Magnetic moments of V3Pd5Pb2 (R-3m)

The starting structure is that of Mn3Pd5Sn2 (R-3m), with Mn replaced by V, and Sn replaced by Pb.

Method
VASP relaxed the atoms and the lattice in PBE, with PBE PAW potentials (V_pv, Pd, Pb_d), a 520 eV cutoff, Gaussian smearing of 0.1 eV and 7×7×7 k-points along the computed cell's own vectors. The spins are collinear and spin–orbit coupling is left out, so no moment has an orbital part. An atom's moment is the part within a sphere round it, so the atoms' moments needn't add up to the cell's. In a test, such moments on V to Ni lay typically 0.2 to 0.4 μB from measured ordered moments. In a test, a search of spin orders like the one below ended with antiparallel spins for three in four known antiferromagnets, and with parallel ones for seven in eight ferromagnets.

Computing times, on virtual CPUs of a shared Intel Xeon server
Method | k-points | Work | Runs | Total CPU time
PBE (VASP) | 7×7×7 | 1 cell of 20 atoms, relaxed | 12 | 44 h
A total includes any relaxation, mostly from another method's geometry, and further runs for band edges, spin states, other properties or references, whose cells and meshes can differ.

A machine-learned potential finds that the relaxed structure, once disturbed, distorts and gains about 58 meV per atom or more. The PBE formation energy is against the pure elements, each relaxed by the same method, and has no fitted corrections. In a test on known compounds, such values lay typically 0.05 eV per atom from measured enthalpies, and over 0.18 in one case of ten. It doesn't show whether the crystal is stable against other compounds.

Structure
The crystal is trigonal, R-3m (No. 166, hexagonal axes), with a = 4.561 Å, c = 57.120 Å. These and the sites are of the conventional cell, and the computed one has 20 atoms.

Element | Site | Position | Spin moment in PBE (μB)
V | 6c | 0, 0, 0.0992 | 2.21
V | 3b | 0, 0, 1/2 | −2.20
V | 6c | 0, 0, 0.3004 | −1.85
V | 3a | 0, 0, 0 | 1.72
Pd | 6c | 0, 0, 0.2494 | 0.04
Pd | 6c | 0, 0, 0.4480 | 0.05
Pd | 6c | 0, 0, 0.1507 | −0.04
Pd | 6c | 0, 0, 0.3451 | −0.04
Pd | 6c | 0, 0, 0.0453 | 0.02
Pb | 6c | 0, 0, 0.3979 | 0.00
Pb | 6c | 0, 0, 0.2002 | 0.00

Results
Property | Method and value
Net spin moment of the 20-atom cell | PBE gives 0.35 μB
Formation energy | PBE gives −0.011 eV/atom
Volume | PBE gives 17.15 Å³ per atom

In PBE the state given has antiparallel spins that don't cancel, and no gap or one of under 0.1 eV. Its spins started with sizes of 2.5 μB on V. The crystal was first relaxed from a start with parallel spins, and two other patterns of signs were then tried at that geometry. The lower lay 21 meV per atom of V below the first state, so it was relaxed in its turn and is the one given. The first had parallel spins, with a net moment of 13.77 μB for this cell. An order that wasn't tried may lie lower. The relaxation kept the symmetry of the atoms and their starting spins. Any distortions of under 0.02 Å were then averaged out.